Crystal record: Pd2AgCu2In (P-6m2)

This crystal was modelled from Ni2AgCu2In (P-6m2; itself made from Ni2In by substitution) by replacing Ni by Pd.

VASP relaxed the cell in r2SCAN, with PBE PAW potentials (Cu, Pd, Ag, In_d), a 500 eV cutoff, Gaussian smearing of 0.1 eV. That geometry also served for RPA@r2SCAN (VASP). A copy was also relaxed with PBEsol (GPAW) and the machine-learned potential SevenNet-l3i5.

Computing times, on virtual CPUs of a shared AMD EPYC server
Method | k-points | One run
r2SCAN (VASP) | 9×9×7 | not given
PBEsol (GPAW) | 9×9×7 | 2 min on 4 CPUs
MS2 (GPAW) | 9×9×7 | 5.1 min on 4 CPUs
RPA@r2SCAN (VASP) | n/a | not given
SevenNet-l3i5 | n/a | under 1 s on 1 CPU
PBEsol+DMFT (w2dynamics) | 14×14×10 | not given
One run is the wall time to compute the 6-atom cell from scratch, at fixed geometry with those k-points, plus any analysis of its bands, orbitals and charges, which differs between methods. The RPA's time for a cell covers about twenty starts of its program, on the primitive cell and several k-meshes, which count as one run. DMFT's k-points and times are for primitive cells, which can have fewer atoms, and one run covers its bands and all the iterations of its loop.

A machine-learned potential finds that this structure, once disturbed, distorts and gains at least 56 meV per atom. The RPA's numerical error is about 5 meV per atom in a crystal with a clear gap and 15 in one without, or at times three times that, so it doesn't resolve smaller differences. Optical values are for the mean permittivity over polarisations, from direct transitions, broadened by 0.1 eV or more, and lack excitons, local fields and phonons. They have a k-mesh of their own (14×14×12), which can leave them a few per cent off. Free electrons have Gaussian fillings of 0.2 eV here, and an assumed damping of 0.1 eV. In tests on known metals, the reflectance of orange or red light was typically 5 points off, but up to 30 in coloured ones such as copper and gold. In tests on known crystals, the index and extinction at 193 nm were typically 0.1 off, and at times 0.6.

The crystal is hexagonal (P-6m2). Its primitive cell in POSCAR format:
Pd2AgCu2In
1.0
4.3737 0 0
-2.1868 3.7877 0
0 0 5.5101
Pd Cu Ag In
2 2 1 1
Direct
0 0 0.2501
0 0 0.7499
0.6667 0.3333 0.5
0.3333 0.6667 0
0.6667 0.3333 0
0.3333 0.6667 0.5

Property | r2SCAN | PBEsol | RPA@r2SCAN | SevenNet-l3i5
Formation energy (eV/atom) | −0.136 | −0.133 | −0.192 | −0.142
Volume per atom (Å³) | 15.21 | 14.85 | n/a | 15.59
Reflectance at 589 nm (%) | 67.0 | 68.7 | n/a | n/a
Refractive index at 589 nm | 1.69 | 1.58 | n/a | n/a
Extinction coefficient at 193 nm | 1.57 | 1.66 | n/a | n/a
Bulk modulus (GPa) | n/a | n/a | n/a | 127

It has no band gap in r2SCAN. Dynamical mean-field theory (PBEsol+DMFT in w2dynamics; U = 5.1 eV and J = 0.7 eV on Pd d) describes the paramagnet at 600 K. Such results depend on U and J. The paramagnet is a Fermi liquid. It has a mass enhancement of 1.0 and no large unscreened d moment.

At 0 K, SevenNet-l3i5 finds it unstable, with imaginary vibration at the zone centre (down to 58i cm⁻¹).